Computed properties of SrMgS4 (P21/c)

SrMgS4 was built from CaMgTe4 (P21/c; itself made from MgO2 by substitution) by replacing Ca by Sr, then replacing Te by S.

PBE: plane-wave DFT (VASP), gave the structure
HSE06@PBE: hybrid DFT (GPAW), at the PBE geometry
PET-OMat-S: machine-learned potential, relaxed for itself

Computing times, on virtual CPUs of a shared server
Method | k-points | One run
PBE (VASP) | 3×3×3 | not given
GLLB-SC (GPAW) | 3×3×3 | 1.8 min on 2 CPUs
HSE06@PBE (GPAW) | 2×2×2 | 96 s on 2 CPUs
PET-OMat-S | n/a | under 1 s on 1 CPU
One run is the wall time to compute the 12-atom cell from scratch, at fixed geometry with those k-points, plus any analysis of its bands, orbitals and charges, which differs between methods.

A machine-learned potential finds that this structure, once disturbed, distorts and gains at least 12 meV per atom. The formation energy's elemental references include the S8 molecule.

The crystal is monoclinic (P21/c). Its primitive cell in extended XYZ format, in Å:
12
Lattice="6.6462 0 -0.2587 0 6.4097 0 -0.2584 0 6.5531" pbc="T T T"
Mg -0.129 3.205 3.277
Mg 0 0 0
Sr 3.323 3.205 -0.129
Sr 3.194 0 3.147
S 0.299 5.713 2.603
S 6.218 2.508 0.415
S 2.238 0.387 5.879
S 4.021 3.592 3.692
S 2.367 2.817 2.602
S 4.15 6.022 0.416
S 0.17 3.902 5.879
S 6.089 0.697 3.692

Sr has 6 S at 2.92 to 3.03 Å; Mg has 6 S at 2.61 to 2.71 Å.

At 0 K, PBE finds no imaginary vibration at the zone centre.

Property | PBE | HSE06@PBE | PET-OMat-S
Band gap (eV) | 2.21 | 3.28 | n/a
Formation energy (eV/atom) | −1.102 | n/a | −1.107
Volume per atom (Å³) | 23.23 | n/a | 23.24
Bulk modulus (GPa) | 45 | n/a | 44
Harmonic-mean electron mass (m_e) | 0.631 | n/a | n/a
Shear modulus (GPa) | 17 | n/a | 16

In PBE the gap is nearly direct; the valence edge is mainly S p; the conduction edge is mainly S p and S s.